Relaxed structures: BaMgAu2Ga

In BaMgAu2Ga, every Mg atom was replaced by Al, Ag or Cd. Each began in the structure of BaMgAu2Ga, and the atoms and the lattice relaxed within its symmetry.

BaMgAu2Ga (I-4m2), relaxed in PBEsol (our DFT code):
{"group": "I-4m2", "cell": {"a": 4.437, "c": 11.827}, "sites": [["Au", "4e", 0, 0, 0.3787], ["Ba", "2a", 0, 0, 0], ["Ga", "2d", 0, 0.5, 0.75], ["Mg", "2c", 0, 0.5, 0.25]]}

BaMgAu2Ga (I-4m2), relaxed in LDA (VASP):
{"group": "I-4m2", "cell": {"a": 4.391, "c": 11.686}, "sites": [["Au", "4e", 0, 0, 0.3785], ["Ba", "2a", 0, 0, 0], ["Ga", "2d", 0, 0.5, 0.75], ["Mg", "2c", 0, 0.5, 0.25]]}

BaMgAu2Ga (I-4m2), relaxed in MS-PBEl (VASP):
{"group": "I-4m2", "cell": {"a": 4.489, "c": 11.946}, "sites": [["Au", "4e", 0, 0, 0.3771], ["Ba", "2a", 0, 0, 0], ["Ga", "2d", 0, 0.5, 0.75], ["Mg", "2c", 0, 0.5, 0.25]]}

BaMgAu2Ga (I-4m2), relaxed in r2SCAN+D3(BJ)-ATM+SOC (our DFT code):
{"group": "I-4m2", "cell": {"a": 4.451, "c": 11.82}, "sites": [["Au", "4e", 0, 0, 0.3764], ["Ba", "2a", 0, 0, 0], ["Ga", "2d", 0, 0.5, 0.75], ["Mg", "2c", 0, 0.5, 0.25]]}

BaMgAu2Ga (I-4m2), relaxed in HSE06 (our DFT code):
{"group": "I-4m2", "cell": {"a": 4.477, "c": 12.141}, "sites": [["Au", "4e", 0, 0, 0.3778], ["Ba", "2a", 0, 0, 0], ["Ga", "2d", 0, 0.5, 0.75], ["Mg", "2c", 0, 0.5, 0.25]]}

BaMgAu2Ga (I-4m2), relaxed in HSE12 (our DFT code):
{"group": "I-4m2", "cell": {"a": 4.476, "c": 12.144}, "sites": [["Au", "4e", 0, 0, 0.3778], ["Ba", "2a", 0, 0, 0], ["Ga", "2d", 0, 0.5, 0.75], ["Mg", "2c", 0, 0.5, 0.25]]}

BaMgAu2Ga (I-4m2), relaxed in AM05 (SIESTA):
{"group": "I-4m2", "cell": {"a": 4.435, "c": 11.886}, "sites": [["Au", "4e", 0, 0, 0.3801], ["Ba", "2a", 0, 0, 0], ["Ga", "2d", 0, 0.5, 0.75], ["Mg", "2c", 0, 0.5, 0.25]]}

BaAlAu2Ga (I-4m2), relaxed in LDA (VASP):
{"group": "I-4m2", "cell": {"a": 4.438, "c": 11.034}, "sites": [["Al", "2c", 0, 0.5, 0.25], ["Au", "4e", 0, 0, 0.3706], ["Ba", "2a", 0, 0, 0], ["Ga", "2d", 0, 0.5, 0.75]]}

BaAlAu2Ga (I-4m2), relaxed in HSE06 (our DFT code):
{"group": "I-4m2", "cell": {"a": 4.528, "c": 11.418}, "sites": [["Al", "2c", 0, 0.5, 0.25], ["Au", "4e", 0, 0, 0.3654], ["Ba", "2a", 0, 0, 0], ["Ga", "2d", 0, 0.5, 0.75]]}

BaAlAu2Ga (I-4m2), relaxed in HSE12 (our DFT code):
{"group": "I-4m2", "cell": {"a": 4.527, "c": 11.424}, "sites": [["Al", "2c", 0, 0.5, 0.25], ["Au", "4e", 0, 0, 0.3649], ["Ba", "2a", 0, 0, 0], ["Ga", "2d", 0, 0.5, 0.75]]}

BaAlAu2Ga (I-4m2), relaxed in AM05 (SIESTA):
{"group": "I-4m2", "cell": {"a": 4.476, "c": 11.211}, "sites": [["Al", "2c", 0, 0.5, 0.25], ["Au", "4e", 0, 0, 0.372], ["Ba", "2a", 0, 0, 0], ["Ga", "2d", 0, 0.5, 0.75]]}

BaAgAu2Ga (I-4m2), relaxed in LDA (VASP):
{"group": "I-4m2", "cell": {"a": 4.395, "c": 11.565}, "sites": [["Ag", "2c", 0, 0.5, 0.25], ["Au", "4e", 0, 0, 0.3819], ["Ba", "2a", 0, 0, 0], ["Ga", "2d", 0, 0.5, 0.75]]}

BaAgAu2Ga (I-4m2), relaxed in r2SCAN+D3(BJ)-ATM+SOC (our DFT code):
{"group": "I-4m2", "cell": {"a": 4.487, "c": 11.62}, "sites": [["Ag", "2c", 0, 0.5, 0.25], ["Au", "4e", 0, 0, 0.3808], ["Ba", "2a", 0, 0, 0], ["Ga", "2d", 0, 0.5, 0.75]]}

BaAgAu2Ga (I-4m2), relaxed in HSE06 (our DFT code):
{"group": "I-4m2", "cell": {"a": 4.557, "c": 11.679}, "sites": [["Ag", "2c", 0, 0.5, 0.25], ["Au", "4e", 0, 0, 0.3804], ["Ba", "2a", 0, 0, 0], ["Ga", "2d", 0, 0.5, 0.75]]}

BaAgAu2Ga (I-4m2), relaxed in HSE12 (our DFT code):
{"group": "I-4m2", "cell": {"a": 4.557, "c": 11.683}, "sites": [["Ag", "2c", 0, 0.5, 0.25], ["Au", "4e", 0, 0, 0.3803], ["Ba", "2a", 0, 0, 0], ["Ga", "2d", 0, 0.5, 0.75]]}

BaAgAu2Ga (I-4m2), relaxed in AM05 (SIESTA):
{"group": "I-4m2", "cell": {"a": 4.374, "c": 12.091}, "sites": [["Ag", "2c", 0, 0.5, 0.25], ["Au", "4e", 0, 0, 0.3855], ["Ba", "2a", 0, 0, 0], ["Ga", "2d", 0, 0.5, 0.75]]}

BaCdAu2Ga (I-4m2), relaxed in PBEsol (our DFT code) (doubtful: two programs disagree under PBEsol):
{"group": "I-4m2", "cell": {"a": 4.502, "c": 11.75}, "sites": [["Au", "4e", 0, 0, 0.3814], ["Ba", "2a", 0, 0, 0], ["Cd", "2c", 0, 0.5, 0.25], ["Ga", "2d", 0, 0.5, 0.75]]}

BaCdAu2Ga (I-4m2), relaxed in LDA (VASP):
{"group": "I-4m2", "cell": {"a": 4.461, "c": 11.615}, "sites": [["Au", "4e", 0, 0, 0.3814], ["Ba", "2a", 0, 0, 0], ["Cd", "2c", 0, 0.5, 0.25], ["Ga", "2d", 0, 0.5, 0.75]]}

BaCdAu2Ga (I-4m2), relaxed in MS-PBEl (VASP):
{"group": "I-4m2", "cell": {"a": 4.569, "c": 11.787}, "sites": [["Au", "4e", 0, 0, 0.3805], ["Ba", "2a", 0, 0, 0], ["Cd", "2c", 0, 0.5, 0.25], ["Ga", "2d", 0, 0.5, 0.75]]}

BaCdAu2Ga (I-4m2), relaxed in r2SCAN+D3(BJ)-ATM+SOC (our DFT code):
{"group": "I-4m2", "cell": {"a": 4.542, "c": 11.676}, "sites": [["Au", "4e", 0, 0, 0.3797], ["Ba", "2a", 0, 0, 0], ["Cd", "2c", 0, 0.5, 0.25], ["Ga", "2d", 0, 0.5, 0.75]]}

BaCdAu2Ga (I-4m2), relaxed in HSE06 (our DFT code):
{"group": "I-4m2", "cell": {"a": 4.539, "c": 12.132}, "sites": [["Au", "4e", 0, 0, 0.3823], ["Ba", "2a", 0, 0, 0], ["Cd", "2c", 0, 0.5, 0.25], ["Ga", "2d", 0, 0.5, 0.75]]}

BaCdAu2Ga (I-4m2), relaxed in HSE12 (our DFT code):
{"group": "I-4m2", "cell": {"a": 4.536, "c": 12.138}, "sites": [["Au", "4e", 0, 0, 0.3822], ["Ba", "2a", 0, 0, 0], ["Cd", "2c", 0, 0.5, 0.25], ["Ga", "2d", 0, 0.5, 0.75]]}

BaCdAu2Ga (I-4m2), relaxed in AM05 (SIESTA):
{"group": "I-4m2", "cell": {"a": 4.448, "c": 12.018}, "sites": [["Au", "4e", 0, 0, 0.3842], ["Ba", "2a", 0, 0, 0], ["Cd", "2c", 0, 0.5, 0.25], ["Ga", "2d", 0, 0.5, 0.75]]}

BaAlAu2Ga (I-4m2), held on the lattice of BaMgAu2Ga, relaxed in r2SCAN (our DFT code):
{"group": "I-4m2", "cell": {"a": 4.47, "c": 12.014}, "sites": [["Al", "2c", 0, 0.5, 0.25], ["Au", "4e", 0, 0, 0.3608], ["Ba", "2a", 0, 0, 0], ["Ga", "2d", 0, 0.5, 0.75]]}

BaAlAu2Ga (I-4m2), held on the lattice of BaMgAu2Ga, relaxed in PBEsol (our DFT code):
{"group": "I-4m2", "cell": {"a": 4.437, "c": 11.827}, "sites": [["Al", "2c", 0, 0.5, 0.25], ["Au", "4e", 0, 0, 0.368], ["Ba", "2a", 0, 0, 0], ["Ga", "2d", 0, 0.5, 0.75]]}

BaAlAu2Ga (I-4m2), held on the lattice of BaMgAu2Ga, relaxed in LDA (VASP):
{"group": "I-4m2", "cell": {"a": 4.391, "c": 11.686}, "sites": [["Al", "2c", 0, 0.5, 0.25], ["Au", "4e", 0, 0, 0.3696], ["Ba", "2a", 0, 0, 0], ["Ga", "2d", 0, 0.5, 0.75]]}

BaAlAu2Ga (I-4m2), held on the lattice of BaMgAu2Ga, relaxed in r2SCAN+D3(BJ)-ATM+SOC (our DFT code):
{"group": "I-4m2", "cell": {"a": 4.451, "c": 11.818}, "sites": [["Al", "2c", 0, 0.5, 0.25], ["Au", "4e", 0, 0, 0.3633], ["Ba", "2a", 0, 0, 0], ["Ga", "2d", 0, 0.5, 0.75]]}

BaAlAu2Ga (I-4m2), held on the lattice of BaMgAu2Ga, relaxed in HSE06 (our DFT code):
{"group": "I-4m2", "cell": {"a": 4.477, "c": 12.141}, "sites": [["Al", "2c", 0, 0.5, 0.25], ["Au", "4e", 0, 0, 0.3614], ["Ba", "2a", 0, 0, 0], ["Ga", "2d", 0, 0.5, 0.75]]}

BaAlAu2Ga (I-4m2), held on the lattice of BaMgAu2Ga, relaxed in HSE12 (our DFT code):
{"group": "I-4m2", "cell": {"a": 4.476, "c": 12.144}, "sites": [["Al", "2c", 0, 0.5, 0.25], ["Au", "4e", 0, 0, 0.361], ["Ba", "2a", 0, 0, 0], ["Ga", "2d", 0, 0.5, 0.75]]}

BaAlAu2Ga (I-4m2), held on the lattice of BaMgAu2Ga, relaxed in AM05 (SIESTA):
{"group": "I-4m2", "cell": {"a": 4.433, "c": 11.891}, "sites": [["Al", "2c", 0, 0.5, 0.25], ["Au", "4e", 0, 0, 0.372], ["Ba", "2a", 0, 0, 0], ["Ga", "2d", 0, 0.5, 0.75]]}
